Computed properties of Pb2ZrSnO6 (Pmm2)

Pb2ZrSnO6 was built from Pb2ZrTiO6 (Pmm2; itself made from PbTiO3 by substitution) by replacing Ti by Sn.

Method
We optimised the atoms and lattice with plane-wave PBEsol in our DFT code, keeping the symmetry. We then ran the hybrid HSE06 (our DFT code) on the result. For comparison we relaxed it with the machine-learned potential SevenNet-l3i5 and r2SCAN (our DFT code).

Computing times, on virtual CPUs of a shared Intel Xeon (Granite Rapids) server
Method | k-points | One run
PBEsol (our DFT code) | 7×4×7 | 2.7 min on 1 CPU
r2SCAN (our DFT code) | 7×4×7 | 2 min on 1 CPU
HSE06 (our DFT code) | 4×2×4 | 5.6 min on 1 CPU
SevenNet-l3i5 | n/a | under 1 s on 1 CPU
One run is the wall time to compute the 10-atom cell from scratch, at fixed geometry with those k-points, plus any analysis of its bands, orbitals and charges, which differs between methods.

A machine-learned potential finds that this structure, once disturbed, distorts and gains at least 16 meV per atom. Spin-orbit coupling is left out of the properties listed below, though the crystal holds Pb.

Structure
The crystal is orthorhombic, Pmm2 (No. 25), with a = 4.106 Å, b = 8.169 Å, c = 4.192 Å. Its sites are O 2h (1/2, 0.247, 0.504), 1a (0, 0, 0.513), 1c (1/2, 0, 0.968), 1b (0, 1/2, 0.515), 1d (1/2, 1/2, 0.970); Sn 1c (1/2, 0, 0.449); Zr 1d (1/2, 1/2, 0.441); Pb 2g (0, 0.247, 0.879). Zr has 6 O at 1.98 to 2.22 Å; Sn has 6 O at 2.02 to 2.17 Å; Pb has 8 O at 2.53 to 2.94 Å.

Properties
Property | Method and value
Band gap (eV) | PBEsol gives 2.29, HSE06 gives 3.41, r2SCAN gives 2.80
Formation energy (eV/atom) | PBEsol gives −1.987, SevenNet-l3i5 gives −1.900, r2SCAN gives −2.138
Volume per atom (Å³) | PBEsol gives 14.06, SevenNet-l3i5 gives 14.75, r2SCAN gives 14.18
Harmonic-mean electron mass (m_e) | r2SCAN gives 0.354
Harmonic-mean hole mass (m_e) | r2SCAN gives 0.67

In PBEsol the gap is indirect; the valence edge is mainly O p and Pb s; the conduction edge is mainly Pb p. Local-orbital PBE in the program CP2K disagrees on the harmonic-mean electron mass, giving 0.451 m_e.

Stability
At 0 K, PBEsol finds a vibration that is very soft or unstable.